Relaxed structures: CuFe2S3

In CuFe2S3, one S atom in 12 (next to 2 Cu and 2 Fe) was replaced by P, Cl or As. All runs used one cell of 24 atoms, in which the atoms and the lattice relaxed.

CuFe2S3 (Pnma), relaxed in HSE03 (doubtful: it relaxed to a cell whose proportions differ from the given one's by over 8%):
{"group": "Pnma", "cell": {"a": 6.12, "b": 10.239, "c": 5.938}, "sites": [["Cu", "4c", 0.2065, 0.75, 0.0532], ["Fe", "8d", 0.1154, 0.6021, 0.5416], ["S", "4c", 0.1669, 0.25, 0.9148], ["S", "8d", 0.2183, 0.0673, 0.3594]]}

CuFe2S3 (Pnma), relaxed in HSE06 (doubtful: it relaxed to a cell whose proportions differ from the given one's by over 8%):
{"group": "Pnma", "cell": {"a": 6.13, "b": 10.269, "c": 5.92}, "sites": [["Cu", "4c", 0.2051, 0.75, 0.0603], ["Fe", "8d", 0.1154, 0.6016, 0.5421], ["S", "4c", 0.167, 0.25, 0.92], ["S", "8d", 0.219, 0.0677, 0.3626]]}

P substituting for S (next to 2 Cu and 2 Fe) in CuFe2S3 (Pnma), 1 in 12, relaxed in PBEsol (doubtful: the run may have ended in a false, metastable or unconverged electronic or spin state):
24
Lattice="-5.8559 0 -0.0418 -0.0439 0 -6.1908 0 -9.6649 0" pbc="T T T"
Fe -3.76 -8.691 -5.961
Fe -3.76 -5.806 -5.961
Cu -4.42 -2.416 -5.852
S -0.818 -2.416 -5.594
S -1.799 -9.004 -5.204
S -1.799 -5.493 -5.204
S -4.715 -9.012 -4.145
S -4.715 -5.486 -4.145
P -3.727 -2.416 -3.696
Cu -1.459 -2.416 -3.461
Fe -0.841 -8.722 -3.384
Fe -0.841 -5.775 -3.384
Cu -4.444 -7.249 -2.803
Fe -5.064 -3.892 -2.847
Fe -5.064 -0.941 -2.847
S -2.154 -7.249 -2.514
S -1.203 -4.153 -2.092
S -1.203 -0.679 -2.092
S -4.093 -4.174 -1.04
S -4.093 -0.658 -1.04
S -5.056 -7.249 -0.65
Cu -1.471 -7.249 -0.376
Fe -2.15 -3.843 -0.251
Fe -2.15 -0.989 -0.251

P substituting for S (next to 2 Cu and 2 Fe) in CuFe2S3 (Pnma), 1 in 12, relaxed in r2SCAN (doubtful: the run may have ended in a false, metastable or unconverged electronic or spin state):
24
Lattice="-5.9759 0 -0.0399 -0.0435 0 -6.0927 0 -10.0072 0" pbc="T T T"
Fe -3.797 -9.008 -5.843
Fe -3.797 -6.003 -5.843
Cu -4.633 -2.502 -5.783
S -0.931 -2.502 -5.531
S -1.792 -9.331 -5.182
S -1.792 -5.68 -5.182
S -4.769 -9.335 -4.011
S -4.769 -5.675 -4.011
P -3.93 -2.502 -3.616
Cu -1.662 -2.502 -3.406
Fe -0.819 -9.043 -3.35
Fe -0.819 -5.968 -3.35
Cu -4.382 -7.505 -2.783
Fe -5.203 -4.029 -2.78
Fe -5.203 -0.974 -2.78
S -2.081 -7.505 -2.487
S -1.271 -4.296 -2.129
S -1.271 -0.708 -2.129
S -4.216 -4.327 -0.958
S -4.216 -0.677 -0.958
S -5.054 -7.505 -0.621
Cu -1.369 -7.505 -0.336
Fe -2.227 -3.986 -0.261
Fe -2.227 -1.018 -0.261

P substituting for S (next to 2 Cu and 2 Fe) in CuFe2S3 (Pnma), 1 in 12, relaxed in HSE06 (doubtful: it relaxed to a cell whose proportions differ from the given one's by over 8%):
24
Lattice="-6.0968 0 -0.0094 -0.0134 0 -5.9235 0 -10.1854 0" pbc="T T T"
Fe -3.772 -9.147 -5.709
Fe -3.772 -6.131 -5.709
Cu -4.879 -2.546 -5.482
S -1.017 -2.546 -5.434
S -1.745 -9.51 -5.094
S -1.745 -5.768 -5.094
S -4.765 -9.537 -3.825
S -4.765 -5.741 -3.825
P -3.976 -2.546 -3.387
Cu -1.739 -2.546 -3.284
Fe -0.717 -9.167 -3.226
Fe -0.717 -6.111 -3.226
Fe -5.385 -4.014 -2.757
Fe -5.385 -1.079 -2.757
Cu -4.339 -7.639 -2.724
S -2.056 -7.639 -2.468
S -1.314 -4.382 -2.106
S -1.314 -0.711 -2.106
S -4.402 -4.378 -0.832
S -4.402 -0.715 -0.832
S -5.097 -7.639 -0.551
Cu -1.281 -7.639 -0.322
Fe -2.369 -4.03 -0.223
Fe -2.369 -1.063 -0.223

Cl substituting for S (next to 2 Cu and 2 Fe) in CuFe2S3 (Pnma), 1 in 12, spin-polarized, relaxed in PBEsol (doubtful):
24
Lattice="-5.9184 0 0.004 0.0041 0 -6.3281 0 -9.6031 0" pbc="T T T"
Cu -4.488 -2.401 -6.106
Fe -3.781 -8.637 -6.004
Fe -3.781 -5.768 -6.004
S -0.825 -2.401 -5.72
S -1.804 -8.922 -5.28
S -1.804 -5.483 -5.28
S -4.771 -8.897 -4.189
S -4.771 -5.508 -4.189
Cl -3.751 -2.401 -3.803
Fe -0.826 -8.626 -3.46
Fe -0.826 -5.779 -3.46
Cu -1.235 -2.401 -3.531
Fe -5.106 -3.899 -2.843
Fe -5.106 -0.902 -2.843
Cu -4.466 -7.202 -2.749
S -2.167 -7.202 -2.522
S -1.159 -4.156 -2.137
S -1.159 -0.645 -2.137
S -4.118 -4.179 -1.024
S -4.118 -0.622 -1.024
S -5.126 -7.202 -0.601
Cu -1.51 -7.202 -0.368
Fe -2.137 -3.882 -0.308
Fe -2.137 -0.919 -0.308

As substituting for S (next to 2 Cu and 2 Fe) in CuFe2S3 (Pnma), 1 in 12, relaxed in PBEsol (doubtful: the run may have ended in a false, metastable or unconverged electronic or spin state):
24
Lattice="-5.8746 0 -0.0641 -0.0671 0 -6.2115 0 -9.69 0" pbc="T T T"
Fe -3.795 -8.687 -5.986
Fe -3.795 -5.848 -5.986
Cu -4.489 -2.422 -6.031
S -0.85 -2.422 -5.629
S -1.84 -9.023 -5.212
S -1.84 -5.512 -5.212
S -4.768 -9.018 -4.186
S -4.768 -5.517 -4.186
As -3.692 -2.422 -3.784
Fe -0.878 -8.737 -3.394
Fe -0.878 -5.798 -3.394
Cu -1.306 -2.422 -3.446
Cu -4.494 -7.267 -2.824
Fe -5.095 -3.966 -2.845
Fe -5.095 -0.879 -2.845
S -2.192 -7.267 -2.519
S -1.211 -4.181 -2.082
S -1.211 -0.664 -2.082
S -4.097 -4.235 -1.063
S -4.097 -0.609 -1.063
S -5.087 -7.267 -0.664
Cu -1.484 -7.267 -0.38
Fe -2.17 -3.865 -0.246
Fe -2.17 -0.98 -0.246

As substituting for S (next to 2 Cu and 2 Fe) in CuFe2S3 (Pnma), 1 in 12, relaxed in r2SCAN (doubtful: the run may have ended in a false, metastable or unconverged electronic or spin state):
24
Lattice="-5.9854 0 -0.0466 -0.0511 0 -6.1082 0 -10.0499 0" pbc="T T T"
Cu -4.672 -2.512 -6.012
Fe -3.821 -9.022 -5.845
Fe -3.821 -6.053 -5.845
S -0.94 -2.512 -5.568
S -1.819 -9.366 -5.175
S -1.819 -5.709 -5.175
S -4.804 -9.363 -4.024
S -4.804 -5.712 -4.024
As -3.877 -2.512 -3.724
Cu -1.471 -2.512 -3.389
Fe -0.843 -9.076 -3.344
Fe -0.843 -5.999 -3.344
Cu -4.412 -7.537 -2.786
Fe -5.226 -4.09 -2.764
Fe -5.226 -0.935 -2.764
S -2.106 -7.537 -2.479
S -1.273 -4.331 -2.108
S -1.273 -0.694 -2.108
S -4.214 -4.406 -0.972
S -4.214 -0.619 -0.972
S -5.084 -7.537 -0.616
Cu -1.393 -7.537 -0.321
Fe -2.242 -4.023 -0.251
Fe -2.242 -1.002 -0.251

As substituting for S (next to 2 Cu and 2 Fe) in CuFe2S3 (Pnma), 1 in 12, relaxed in HSE06 (doubtful: it relaxed to a cell whose proportions differ from the given one's by over 8%):
24
Lattice="-6.1046 0 0.018 0.0142 0 -5.9472 0 -10.2258 0" pbc="T T T"
Cu -4.846 -2.556 -5.843
Fe -3.76 -9.158 -5.656
Fe -3.76 -6.18 -5.656
S -0.949 -2.556 -5.457
S -1.72 -9.504 -5.078
S -1.72 -5.834 -5.078
S -4.787 -9.579 -3.805
S -4.787 -5.76 -3.805
As -3.97 -2.556 -3.529
Cu -1.6 -2.556 -3.301
Fe -0.713 -9.185 -3.181
Fe -0.713 -6.154 -3.181
Cu -4.364 -7.669 -2.735
Fe -5.404 -4.08 -2.683
Fe -5.404 -1.033 -2.683
S -2.074 -7.669 -2.462
S -1.33 -4.407 -2.076
S -1.33 -0.706 -2.076
S -4.375 -4.49 -0.833
S -4.375 -0.623 -0.833
S -5.087 -7.669 -0.53
Cu -1.262 -7.669 -0.353
Fe -2.377 -4.062 -0.158
Fe -2.377 -1.051 -0.158
